Relaxed structures: PbO

Hydrostatic pressure was applied to PbO. The atoms and the lattice relaxed at each pressure.

PbO (Pbcm), at 0.5 GPa, relaxed in HSE06+D3 (VASP):
{"group": "Pbcm", "cell": {"a": 5.947, "b": 5.59, "c": 4.696}, "sites": [["O", "4d", 0.131, 0.5962, 0.75], ["Pb", "4d", 0.2271, 0.5154, 0.25]]}

PbO (Pbcm), at 0.5 GPa, relaxed in rev-vdW-DF2 (VASP):
{"group": "Pbcm", "cell": {"a": 5.869, "b": 5.476, "c": 4.784}, "sites": [["O", "4d", 0.141, 0.5865, 0.75], ["Pb", "4d", 0.2334, 0.508, 0.25]]}

PbO (Pbcm), at 0.5 GPa, relaxed in r2SCAN+D3(BJ) (VASP):
{"group": "Pbcm", "cell": {"a": 5.875, "b": 5.486, "c": 4.719}, "sites": [["O", "4d", 0.1358, 0.5912, 0.75], ["Pb", "4d", 0.2323, 0.5097, 0.25]]}

PbO (Pbcm), at 1 GPa, relaxed in HSE06+D3 (VASP):
{"group": "Pbcm", "cell": {"a": 5.878, "b": 5.543, "c": 4.69}, "sites": [["O", "4d", 0.1332, 0.595, 0.75], ["Pb", "4d", 0.2301, 0.5135, 0.25]]}

PbO (Pbcm), at 1 GPa, relaxed in rev-vdW-DF2 (VASP):
{"group": "Pbcm", "cell": {"a": 5.817, "b": 5.433, "c": 4.782}, "sites": [["O", "4d", 0.1428, 0.5846, 0.75], ["Pb", "4d", 0.2358, 0.5064, 0.25]]}

PbO (Pbcm), at 1 GPa, relaxed in r2SCAN+D3(BJ) (VASP):
{"group": "Pbcm", "cell": {"a": 5.826, "b": 5.446, "c": 4.715}, "sites": [["O", "4d", 0.1374, 0.5898, 0.75], ["Pb", "4d", 0.2346, 0.5082, 0.25]]}

PbO (Pbcm), at 2 GPa, relaxed in HSE06+D3 (VASP):
{"group": "Pbcm", "cell": {"a": 5.777, "b": 5.462, "c": 4.679}, "sites": [["O", "4d", 0.1365, 0.5927, 0.75], ["Pb", "4d", 0.2347, 0.5102, 0.25]]}

PbO (Pbcm), at 2 GPa, relaxed in rev-vdW-DF2 (VASP):
{"group": "Pbcm", "cell": {"a": 5.734, "b": 5.353, "c": 4.778}, "sites": [["O", "4d", 0.1456, 0.581, 0.75], ["Pb", "4d", 0.2396, 0.5037, 0.25]]}

PbO (Pbcm), at 2 GPa, relaxed in r2SCAN+D3(BJ) (VASP):
{"group": "Pbcm", "cell": {"a": 5.747, "b": 5.379, "c": 4.708}, "sites": [["O", "4d", 0.14, 0.5874, 0.75], ["Pb", "4d", 0.2381, 0.5057, 0.25]]}
